Relaxed structures: GaAl4Sb5

In GaAl4Sb5, one Al atom in 16 (site 4 of 4) was replaced by Zn or Hg. All runs used one cell of 40 atoms, in which the atoms and the lattice relaxed.

GaAl4Sb5 (R3m), relaxed in PBE (VASP):
{"group": "R3m", "cell": {"a": 4.407, "c": 53.879}, "sites": [["Al", "3a", 0, 0, 0.2002], ["Al", "3a", 0, 0, 0.4], ["Al", "3a", 0, 0, 0.8], ["Al", "3a", 0, 0, 0.9999], ["Ga", "3a", 0, 0, 0.6], ["Sb", "3a", 0, 0, 0.15], ["Sb", "3a", 0, 0, 0.3499], ["Sb", "3a", 0, 0, 0.55], ["Sb", "3a", 0, 0, 0.75], ["Sb", "3a", 0, 0, 0.9499]]}

Zn substituting for Al (site 4 of 4) in GaAl4Sb5 (R3m), 1 in 16, relaxed in PBE (VASP):
{"group": "R3m", "cell": {"a": 8.794, "c": 53.99}, "sites": [["Al", "3a", 0, 0, 0.0002], ["Al", "3a", 0, 0, 0.3997], ["Al", "3a", 0, 0, 0.8004], ["Al", "9b", 0.0002, 0.5001, 0.4001], ["Al", "9b", 0.0028, 0.5014, 0.8], ["Al", "9b", 0.1668, 0.3336, 0.3331], ["Al", "9b", 0.1683, 0.3366, 0.5337], ["Ga", "3a", 0, 0, 0.5996], ["Ga", "9b", 0.0016, 0.5008, 0.5993], ["Sb", "3a", 0, 0, 0.1507], ["Sb", "3a", 0, 0, 0.3498], ["Sb", "3a", 0, 0, 0.5499], ["Sb", "3a", 0, 0, 0.7503], ["Sb", "3a", 0, 0, 0.9504], ["Sb", "9b", 0.0004, 0.5002, 0.9499], ["Sb", "9b", 0.0006, 0.5003, 0.3501], ["Sb", "9b", 0.0008, 0.5004, 0.1503], ["Sb", "9b", 0.1671, 0.3341, 0.0834], ["Sb", "9b", 0.1691, 0.3382, 0.8833], ["Zn", "3a", 0, 0, 0.1997]]}

Hg substituting for Al (site 4 of 4) in GaAl4Sb5 (R3m), 1 in 16, spin-polarized, relaxed in PBE (VASP):
{"group": "R3m", "cell": {"a": 8.817, "c": 54.218}, "sites": [["Al", "3a", 0, 0, 0.0012], ["Al", "3a", 0, 0, 0.3988], ["Al", "3a", 0, 0, 0.8003], ["Al", "9b", 0.0009, 0.5004, 0.4002], ["Al", "9b", 0.1668, 0.3336, 0.5334], ["Al", "9b", 0.1672, 0.3344, 0.3331], ["Al", "9b", 0.1673, 0.3345, 0.1326], ["Ga", "3a", 0, 0, 0.5998], ["Ga", "9b", 0.0035, 0.5017, 0.6004], ["Hg", "3a", 0, 0, 0.1988], ["Sb", "3a", 0, 0, 0.1475], ["Sb", "3a", 0, 0, 0.3492], ["Sb", "3a", 0, 0, 0.5501], ["Sb", "3a", 0, 0, 0.7504], ["Sb", "3a", 0, 0, 0.9517], ["Sb", "9b", 0.0007, 0.5003, 0.1501], ["Sb", "9b", 0.0016, 0.5008, 0.3503], ["Sb", "9b", 0.0094, 0.5047, 0.5512], ["Sb", "9b", 0.1669, 0.3339, 0.2833], ["Sb", "9b", 0.168, 0.336, 0.0828]]}
